Relaxed structures: Y4PSe2S

In Y4PSe2S, one P atom in 4 was replaced by As or Sb. All runs used one cell of 32 atoms, in which the atoms and the lattice relaxed.

Y4PSe2S (P2/m), relaxed in r2SCAN+D3(BJ):
{"group": "P2/m", "cell": {"a": 6.879, "b": 3.976, "c": 7.012, "beta": 109.1}, "sites": [["P", "1a", 0, 0, 0], ["S", "1e", 0.5, 0.5, 0], ["Se", "1f", 0, 0.5, 0.5], ["Se", "1g", 0.5, 0, 0.5], ["Y", "2m", 0.2539, 0, 0.773], ["Y", "2n", 0.2389, 0.5, 0.2269]]}

As substituting for P in Y4PSe2S (P2/m), 1 in 4, relaxed in r2SCAN:
{"group": "C2/m", "cell": {"a": 13.858, "b": 16.029, "c": 8.108, "beta": 124.68}, "sites": [["As", "2a", 0, 0, 0], ["P", "2b", 0, 0.5, 0], ["P", "4g", 0, 0.25, 0], ["S", "8j", 0.2498, 0.1249, 0.9998], ["Se", "2c", 0, 0, 0.5], ["Se", "2d", 0, 0.5, 0.5], ["Se", "4h", 0, 0.252, 0.5], ["Se", "8j", 0.2499, 0.1251, 0.4994], ["Y", "4i", 0.2397, 0.5, 0.2265], ["Y", "4i", 0.2459, 0, 0.231], ["Y", "8j", 0.0063, 0.3753, 0.7752], ["Y", "8j", 0.0064, 0.1281, 0.7695], ["Y", "8j", 0.2395, 0.2505, 0.2255]]}

As substituting for P in Y4PSe2S (P2/m), 1 in 4, relaxed in PBEsol:
{"group": "C2/m", "cell": {"a": 13.678, "b": 15.831, "c": 8.003, "beta": 124.66}, "sites": [["As", "2a", 0, 0, 0], ["P", "2b", 0, 0.5, 0], ["P", "4g", 0, 0.2501, 0], ["S", "8j", 0.25, 0.125, 0.9998], ["Se", "2c", 0, 0, 0.5], ["Se", "2d", 0, 0.5, 0.5], ["Se", "4h", 0, 0.2522, 0.5], ["Se", "8j", 0.2498, 0.125, 0.4995], ["Y", "4i", 0.2412, 0.5, 0.2279], ["Y", "4i", 0.2468, 0, 0.2319], ["Y", "8j", 0.0063, 0.3753, 0.7731], ["Y", "8j", 0.0065, 0.128, 0.7677], ["Y", "8j", 0.2409, 0.2503, 0.2271]]}

As substituting for P in Y4PSe2S (P2/m), 1 in 4, relaxed in r2SCAN+D3(BJ):
{"group": "C2/m", "cell": {"a": 13.784, "b": 15.945, "c": 8.063, "beta": 124.69}, "sites": [["As", "2a", 0, 0, 0], ["P", "2b", 0, 0.5, 0], ["P", "4g", 0, 0.25, 0], ["S", "8j", 0.2499, 0.125, 0.9998], ["Se", "2c", 0, 0, 0.5], ["Se", "2d", 0, 0.5, 0.5], ["Se", "4h", 0, 0.252, 0.5], ["Se", "8j", 0.2499, 0.125, 0.4995], ["Y", "4i", 0.2403, 0.5, 0.2271], ["Y", "4i", 0.2461, 0, 0.2314], ["Y", "8j", 0.0062, 0.3753, 0.7743], ["Y", "8j", 0.0063, 0.128, 0.7688], ["Y", "8j", 0.24, 0.2504, 0.2262]]}

As substituting for P in Y4PSe2S (P2/m), 1 in 4, relaxed in HSE06:
{"group": "C2/m", "cell": {"a": 13.804, "b": 15.964, "c": 8.083, "beta": 124.63}, "sites": [["As", "2a", 0, 0, 0], ["P", "2b", 0, 0.5, 0], ["P", "4g", 0, 0.2499, 0], ["S", "8j", 0.2498, 0.1249, 0.9998], ["Se", "2c", 0, 0, 0.5], ["Se", "2d", 0, 0.5, 0.5], ["Se", "4h", 0, 0.2522, 0.5], ["Se", "8j", 0.2499, 0.1251, 0.4993], ["Y", "4i", 0.2395, 0.5, 0.2258], ["Y", "4i", 0.246, 0, 0.2304], ["Y", "8j", 0.0066, 0.3753, 0.7759], ["Y", "8j", 0.0067, 0.1283, 0.7698], ["Y", "8j", 0.2394, 0.2506, 0.2246]]}

Sb substituting for P in Y4PSe2S (P2/m), 1 in 4, relaxed in r2SCAN:
{"group": "C2/m", "cell": {"a": 13.935, "b": 16.135, "c": 8.132, "beta": 124.73}, "sites": [["P", "2b", 0, 0.5, 0], ["P", "4g", 0, 0.2505, 0], ["S", "8j", 0.25, 0.1251, 0.999], ["Sb", "2a", 0, 0, 0], ["Se", "2c", 0, 0, 0.5], ["Se", "2d", 0, 0.5, 0.5], ["Se", "4h", 0, 0.2567, 0.5], ["Se", "8j", 0.2497, 0.1253, 0.4991], ["Y", "4i", 0.2393, 0.5, 0.2271], ["Y", "4i", 0.2443, 0.5, 0.7616], ["Y", "8j", 0.0063, 0.376, 0.777], ["Y", "8j", 0.0069, 0.134, 0.7609], ["Y", "8j", 0.2388, 0.251, 0.2247]]}

Sb substituting for P in Y4PSe2S (P2/m), 1 in 4, relaxed in PBEsol:
{"group": "C2/m", "cell": {"a": 13.755, "b": 15.932, "c": 8.025, "beta": 124.73}, "sites": [["P", "2b", 0, 0.5, 0], ["P", "4g", 0, 0.2505, 0], ["S", "8j", 0.2498, 0.3748, 0.0008], ["Sb", "2a", 0, 0, 0], ["Se", "2c", 0, 0, 0.5], ["Se", "2d", 0, 0.5, 0.5], ["Se", "4h", 0, 0.2572, 0.5], ["Se", "8j", 0.2495, 0.1251, 0.4989], ["Y", "4i", 0.241, 0.5, 0.2286], ["Y", "4i", 0.2438, 0.5, 0.761], ["Y", "8j", 0.0061, 0.3761, 0.7746], ["Y", "8j", 0.0073, 0.1337, 0.7591], ["Y", "8j", 0.2404, 0.2507, 0.2267]]}

Sb substituting for P in Y4PSe2S (P2/m), 1 in 4, relaxed in r2SCAN+D3(BJ):
{"group": "C2/m", "cell": {"a": 13.861, "b": 16.046, "c": 8.087, "beta": 124.74}, "sites": [["P", "2b", 0, 0.5, 0], ["P", "4g", 0, 0.2505, 0], ["S", "8j", 0.25, 0.3748, 0.001], ["Sb", "2a", 0, 0, 0], ["Se", "2c", 0, 0, 0.5], ["Se", "2d", 0, 0.5, 0.5], ["Se", "4h", 0, 0.2568, 0.5], ["Se", "8j", 0.2497, 0.1252, 0.4991], ["Y", "4i", 0.2399, 0.5, 0.2279], ["Y", "4i", 0.2443, 0.5, 0.7612], ["Y", "8j", 0.0062, 0.3761, 0.7761], ["Y", "8j", 0.0068, 0.1338, 0.7602], ["Y", "8j", 0.2393, 0.2509, 0.2255]]}

Sb substituting for P in Y4PSe2S (P2/m), 1 in 4, relaxed in HSE06:
{"group": "C2/m", "cell": {"a": 13.883, "b": 16.07, "c": 8.106, "beta": 124.72}, "sites": [["P", "2b", 0, 0.5, 0], ["P", "4g", 0, 0.2504, 0], ["S", "8j", 0.2499, 0.125, 0.999], ["Sb", "2a", 0, 0, 0], ["Se", "2c", 0, 0, 0.5], ["Se", "2d", 0, 0.5, 0.5], ["Se", "4h", 0, 0.257, 0.5], ["Se", "8j", 0.2496, 0.1252, 0.4989], ["Y", "4i", 0.239, 0.5, 0.2266], ["Y", "4i", 0.2442, 0.5, 0.7621], ["Y", "8j", 0.0065, 0.376, 0.7777], ["Y", "8j", 0.0071, 0.1342, 0.7611], ["Y", "8j", 0.2387, 0.2513, 0.2241]]}
